Relaxed structures: InGaAlAs3

Films of InGaAlAs3 with (11-20) faces were cut to different thicknesses. Each has the bulk's composition, and bare surfaces. Indices refer to the conventional cell of the ordered crystal (P3m1). The in-plane lattice was held at the bulk's, and all atoms relaxed.

InGaAlAs3 (P3m1), relaxed in LDA (GPAW):
{"group": "P3m1", "cell": {"a": 4.07, "c": 9.999}, "sites": [["Al", "1a", 0, 0, 0.3269], ["As", "1a", 0, 0, 0.5696], ["As", "1b", "1/3", "2/3", 0.2509], ["As", "1c", "2/3", "1/3", 0.928], ["Ga", "1b", "1/3", "2/3", 0.0061], ["In", "1c", "2/3", "1/3", 0.6685]]}

The (11-20) surface of InGaAlAs3 (P3m1), 4.1 Å film, relaxed in LDA (GPAW):
12
Lattice="9.999 0 0 0 7.0498 0 0 0 15.0366" pbc="T T F"
As 4.428 6.044 6.12
As 0.861 1.398 6.305
As 7.606 3.682 6.323
In 3.241 0.995 7.249
Al 6.555 5.674 7.221
Ga 9.806 3.358 7.27
Al 6.555 2.149 7.816
In 3.241 4.519 7.788
Ga 9.806 6.883 7.766
As 7.606 0.157 8.714
As 0.861 4.923 8.731
As 4.428 2.519 8.916

The (11-20) surface of InGaAlAs3 (P3m1), 6.1 Å film, relaxed in LDA (GPAW):
18
Lattice="9.999 0 0 0 7.0498 0 0 0 17.0733" pbc="T T F"
As 4.291 5.789 6.13
As 0.666 1.182 6.318
As 7.499 3.526 6.341
In 3.213 0.986 6.78
Al 6.57 5.692 6.924
Ga 9.827 3.366 6.959
Ga 0.067 0.228 8.537
As 7.578 0.18 8.537
As 4.41 2.484 8.537
Al 6.868 2.57 8.537
As 0.895 4.92 8.537
In 3.542 4.935 8.537
Ga 9.827 3.366 10.114
Al 6.57 5.692 10.15
In 3.213 0.986 10.293
As 7.499 3.526 10.732
As 0.666 1.182 10.755
As 4.291 5.789 10.943

The (11-20) surface of InGaAlAs3 (P3m1), 8.1 Å film, relaxed in LDA (GPAW):
24
Lattice="9.999 0 0 0 7.0498 0 0 0 19.1099" pbc="T T F"
As 4.318 5.813 6.056
As 0.664 1.177 6.328
As 7.487 3.524 6.343
In 3.186 0.924 6.885
Al 6.534 5.651 7.028
Ga 9.777 3.311 7.072
In 3.442 4.83 8.323
Al 6.801 2.479 8.441
Ga 0.025 0.134 8.456
As 7.559 0.127 8.61
As 4.364 2.433 8.59
As 0.837 4.847 8.604
As 0.837 1.322 10.506
As 7.559 3.652 10.5
As 4.364 5.958 10.52
Ga 0.025 3.659 10.654
Al 6.801 6.004 10.669
In 3.442 1.305 10.787
Ga 9.777 6.836 12.038
Al 6.534 2.126 12.082
In 3.186 4.449 12.225
As 0.664 4.702 12.782
As 7.487 7.049 12.767
As 4.318 2.288 13.054
